Relaxed structures: Hf3TiN4

In Hf3TiN4, every Ti atom was replaced by Zr, Ru or W. Each began in the structure of Hf3TiN4, and the atoms and the lattice relaxed within its symmetry.

Hf3TiN4 (Cmmm), relaxed in vdW-DF3-opt1 (Quantum ESPRESSO):
{"group": "Cmmm", "cell": {"a": 6.279, "b": 8.899, "c": 3.156}, "sites": [["Hf", "2a", 0, 0, 0], ["Hf", "4f", 0.25, 0.25, 0.5], ["N", "4h", 0.2451, 0.5, 0.5], ["N", "4i", 0, 0.2523, 0], ["Ti", "2b", 0, 0.5, 0]]}

Hf3TiN4 (Cmmm), relaxed in LDA (VASP):
{"group": "Cmmm", "cell": {"a": 6.212, "b": 8.807, "c": 3.123}, "sites": [["Hf", "2a", 0, 0, 0], ["Hf", "4f", 0.25, 0.25, 0.5], ["N", "4h", 0.2452, 0.5, 0.5], ["N", "4i", 0, 0.2523, 0], ["Ti", "2b", 0, 0.5, 0]]}

Hf3TiN4 (Cmmm), relaxed in r2SCAN+rVV10 (VASP):
{"group": "Cmmm", "cell": {"a": 6.279, "b": 8.9, "c": 3.156}, "sites": [["Hf", "2a", 0, 0, 0], ["Hf", "4f", 0.25, 0.25, 0.5], ["N", "4h", 0.248, 0.5, 0.5], ["N", "4i", 0, 0.2508, 0], ["Ti", "2b", 0, 0.5, 0]]}

Hf3TiN4 (Cmmm), relaxed in HSE06 (our DFT code):
{"group": "Cmmm", "cell": {"a": 6.301, "b": 8.901, "c": 3.156}, "sites": [["Hf", "2a", 0, 0, 0], ["Hf", "4f", 0.25, 0.25, 0.5], ["N", "4h", 0.245, 0.5, 0.5], ["N", "4i", 0, 0.2524, 0], ["Ti", "2b", 0, 0.5, 0]]}

Hf3TiN4 (Cmmm), relaxed in HISS (our DFT code):
{"group": "Cmmm", "cell": {"a": 6.285, "b": 8.881, "c": 3.148}, "sites": [["Hf", "2a", 0, 0, 0], ["Hf", "4f", 0.25, 0.25, 0.5], ["N", "4h", 0.2455, 0.5, 0.5], ["N", "4i", 0, 0.2517, 0], ["Ti", "2b", 0, 0.5, 0]]}

Hf3ZrN4 (Cmmm), relaxed in r2SCAN (our DFT code):
{"group": "Cmmm", "cell": {"a": 6.429, "b": 9.08, "c": 3.21}, "sites": [["Hf", "2a", 0, 0, 0], ["Hf", "4f", 0.25, 0.25, 0.5], ["N", "4h", 0.2423, 0, 0.5], ["N", "4i", 0, 0.2463, 0], ["Zr", "2b", 0, 0.5, 0]]}

Hf3ZrN4 (Cmmm), relaxed in vdW-DF3-opt1 (Quantum ESPRESSO):
{"group": "Cmmm", "cell": {"a": 6.406, "b": 9.05, "c": 3.2}, "sites": [["Hf", "2a", 0, 0, 0], ["Hf", "4f", 0.25, 0.25, 0.5], ["N", "4h", 0.2431, 0, 0.5], ["N", "4i", 0, 0.2466, 0], ["Zr", "2b", 0, 0.5, 0]]}

Hf3ZrN4 (Cmmm), relaxed in LDA (VASP):
{"group": "Cmmm", "cell": {"a": 6.34, "b": 8.96, "c": 3.166}, "sites": [["Hf", "2a", 0, 0, 0], ["Hf", "4f", 0.25, 0.25, 0.5], ["N", "4h", 0.2431, 0, 0.5], ["N", "4i", 0, 0.2466, 0], ["Zr", "2b", 0, 0.5, 0]]}

Hf3ZrN4 (Cmmm), relaxed in r2SCAN+rVV10 (VASP):
{"group": "Cmmm", "cell": {"a": 6.405, "b": 9.046, "c": 3.197}, "sites": [["Hf", "2a", 0, 0, 0], ["Hf", "4f", 0.25, 0.25, 0.5], ["N", "4h", 0.2412, 0, 0.5], ["N", "4i", 0, 0.2457, 0], ["Zr", "2b", 0, 0.5, 0]]}

Hf3ZrN4 (Cmmm), relaxed in HSE06 (our DFT code):
{"group": "Cmmm", "cell": {"a": 6.42, "b": 9.051, "c": 3.204}, "sites": [["Hf", "2a", 0, 0, 0], ["Hf", "4f", 0.25, 0.25, 0.5], ["N", "4h", 0.2438, 0, 0.5], ["N", "4i", 0, 0.247, 0], ["Zr", "2b", 0, 0.5, 0]]}

Hf3ZrN4 (Cmmm), relaxed in HISS (our DFT code):
{"group": "Cmmm", "cell": {"a": 6.408, "b": 9.032, "c": 3.195}, "sites": [["Hf", "2a", 0, 0, 0], ["Hf", "4f", 0.25, 0.25, 0.5], ["N", "4h", 0.2435, 0, 0.5], ["N", "4i", 0, 0.2468, 0], ["Zr", "2b", 0, 0.5, 0]]}

Hf3RuN4 (Cmmm), unstable to distortion according to a learned potential, relaxed in PBEsol (our DFT code):
{"group": "Cmmm", "cell": {"a": 6.049, "b": 9.267, "c": 3.195}, "sites": [["Hf", "2a", 0, 0, 0], ["Hf", "4f", 0.25, 0.25, 0.5], ["N", "4h", 0.2468, 0.5, 0.5], ["N", "4i", 0, 0.2297, 0], ["Ru", "2b", 0, 0.5, 0]]}

Hf3RuN4 (Cmmm), unstable to distortion according to a learned potential, relaxed in LDA (VASP) (doubtful: it relaxed to a cell whose proportions differ from the given one's by over 8%):
{"group": "Cmmm", "cell": {"a": 6.136, "b": 8.777, "c": 3.198}, "sites": [["Hf", "2a", 0, 0, 0], ["Hf", "4f", 0.25, 0.25, 0.5], ["N", "4h", 0.2456, 0, 0.5], ["N", "4i", 0, 0.2471, 0], ["Ru", "2b", 0, 0.5, 0]]}

Hf3RuN4 (Cmmm), unstable to distortion according to a learned potential, relaxed in r2SCAN+rVV10 (VASP):
{"group": "Cmmm", "cell": {"a": 6.065, "b": 9.333, "c": 3.197}, "sites": [["Hf", "2a", 0, 0, 0], ["Hf", "4f", 0.25, 0.25, 0.5], ["N", "4h", 0.2485, 0, 0.5], ["N", "4i", 0, 0.227, 0], ["Ru", "2b", 0, 0.5, 0]]}

Hf3RuN4 (Cmmm), unstable to distortion according to a learned potential, relaxed in HSE06 (our DFT code) (doubtful: the cell's symmetry or starting geometry may have kept it from a lower structure):
{"group": "Cmmm", "cell": {"a": 6.058, "b": 9.464, "c": 3.192}, "sites": [["Hf", "2a", 0, 0, 0], ["Hf", "4f", 0.25, 0.25, 0.5], ["N", "4h", 0.2492, 0, 0.5], ["N", "4i", 0, 0.2243, 0], ["Ru", "2b", 0, 0.5, 0]]}

Hf3RuN4 (Cmmm), unstable to distortion according to a learned potential, relaxed in HISS (our DFT code) (doubtful: the cell's symmetry or starting geometry may have kept it from a lower structure):
{"group": "Cmmm", "cell": {"a": 6.067, "b": 9.43, "c": 3.184}, "sites": [["Hf", "2a", 0, 0, 0], ["Hf", "4f", 0.25, 0.25, 0.5], ["N", "4h", 0.2468, 0, 0.5], ["N", "4i", 0, 0.2244, 0], ["Ru", "2b", 0, 0.5, 0]]}

Hf3WN4 (Cmmm), unstable to distortion according to a learned potential, relaxed in PBEsol (our DFT code):
{"group": "Cmmm", "cell": {"a": 6.257, "b": 8.897, "c": 3.163}, "sites": [["Hf", "2a", 0, 0, 0], ["Hf", "4f", 0.25, 0.25, 0.5], ["N", "4h", 0.2496, 0, 0.5], ["N", "4i", 0, 0.2482, 0], ["W", "2b", 0, 0.5, 0]]}

Hf3WN4 (Cmmm), unstable to distortion according to a learned potential, relaxed in LDA (VASP):
{"group": "Cmmm", "cell": {"a": 6.212, "b": 8.828, "c": 3.138}, "sites": [["Hf", "2a", 0, 0, 0], ["Hf", "4f", 0.25, 0.25, 0.5], ["N", "4h", 0.2486, 0, 0.5], ["N", "4i", 0, 0.2477, 0], ["W", "2b", 0, 0.5, 0]]}

Hf3WN4 (Cmmm), unstable to distortion according to a learned potential, relaxed in r2SCAN+rVV10 (VASP):
{"group": "Cmmm", "cell": {"a": 6.267, "b": 8.915, "c": 3.171}, "sites": [["Hf", "2a", 0, 0, 0], ["Hf", "4f", 0.25, 0.25, 0.5], ["N", "4h", 0.2437, 0, 0.5], ["N", "4i", 0, 0.2447, 0], ["W", "2b", 0, 0.5, 0]]}

Hf3WN4 (Cmmm), unstable to distortion according to a learned potential, relaxed in HSE06 (our DFT code):
{"group": "Cmmm", "cell": {"a": 6.273, "b": 8.938, "c": 3.182}, "sites": [["Hf", "2a", 0, 0, 0], ["Hf", "4f", 0.25, 0.25, 0.5], ["N", "4h", 0.2447, 0, 0.5], ["N", "4i", 0, 0.244, 0], ["W", "2b", 0, 0.5, 0]]}

Hf3WN4 (Cmmm), unstable to distortion according to a learned potential, relaxed in HISS (our DFT code):
{"group": "Cmmm", "cell": {"a": 6.263, "b": 8.917, "c": 3.175}, "sites": [["Hf", "2a", 0, 0, 0], ["Hf", "4f", 0.25, 0.25, 0.5], ["N", "4h", 0.2427, 0, 0.5], ["N", "4i", 0, 0.2427, 0], ["W", "2b", 0, 0.5, 0]]}

Hf3RuN4 (Cmmm), held on the lattice of Hf3TiN4, relaxed in r2SCAN (our DFT code):
{"group": "Cmmm", "cell": {"a": 6.302, "b": 8.931, "c": 3.167}, "sites": [["Hf", "2a", 0, 0, 0], ["Hf", "4f", 0.25, 0.25, 0.5], ["N", "4h", 0.2417, 0, 0.5], ["N", "4i", 0, 0.2462, 0], ["Ru", "2b", 0, 0.5, 0]]}

Hf3RuN4 (Cmmm), held on the lattice of Hf3TiN4, relaxed in PBEsol (our DFT code):
{"group": "Cmmm", "cell": {"a": 6.265, "b": 8.879, "c": 3.148}, "sites": [["Hf", "2a", 0, 0, 0], ["Hf", "4f", 0.25, 0.25, 0.5], ["N", "4h", 0.2463, 0, 0.5], ["N", "4i", 0, 0.247, 0], ["Ru", "2b", 0, 0.5, 0]]}

Hf3RuN4 (Cmmm), held on the lattice of Hf3TiN4, relaxed in LDA (VASP):
{"group": "Cmmm", "cell": {"a": 6.212, "b": 8.807, "c": 3.123}, "sites": [["Hf", "2a", 0, 0, 0], ["Hf", "4f", 0.25, 0.25, 0.5], ["N", "4h", 0.2472, 0, 0.5], ["N", "4i", 0, 0.2474, 0], ["Ru", "2b", 0, 0.5, 0]]}

Hf3RuN4 (Cmmm), held on the lattice of Hf3TiN4, relaxed in r2SCAN+rVV10 (VASP):
{"group": "Cmmm", "cell": {"a": 6.279, "b": 8.9, "c": 3.156}, "sites": [["Hf", "2a", 0, 0, 0], ["Hf", "4f", 0.25, 0.25, 0.5], ["N", "4h", 0.2408, 0, 0.5], ["N", "4i", 0, 0.2458, 0], ["Ru", "2b", 0, 0.5, 0]]}

Hf3RuN4 (Cmmm), held on the lattice of Hf3TiN4, relaxed in HSE06 (our DFT code):
{"group": "Cmmm", "cell": {"a": 6.3, "b": 8.901, "c": 3.157}, "sites": [["Hf", "2a", 0, 0, 0], ["Hf", "4f", 0.25, 0.25, 0.5], ["N", "4h", 0.2489, 0.5, 0.5], ["N", "4i", 0, 0.2507, 0], ["Ru", "2b", 0, 0.5, 0]]}

Hf3RuN4 (Cmmm), held on the lattice of Hf3TiN4, relaxed in HISS (our DFT code):
{"group": "Cmmm", "cell": {"a": 6.284, "b": 8.881, "c": 3.149}, "sites": [["Hf", "2a", 0, 0, 0], ["Hf", "4f", 0.25, 0.25, 0.5], ["N", "4h", 0.25, 0, 0.5], ["N", "4i", 0, 0.2503, 0], ["Ru", "2b", 0, 0.5, 0]]}
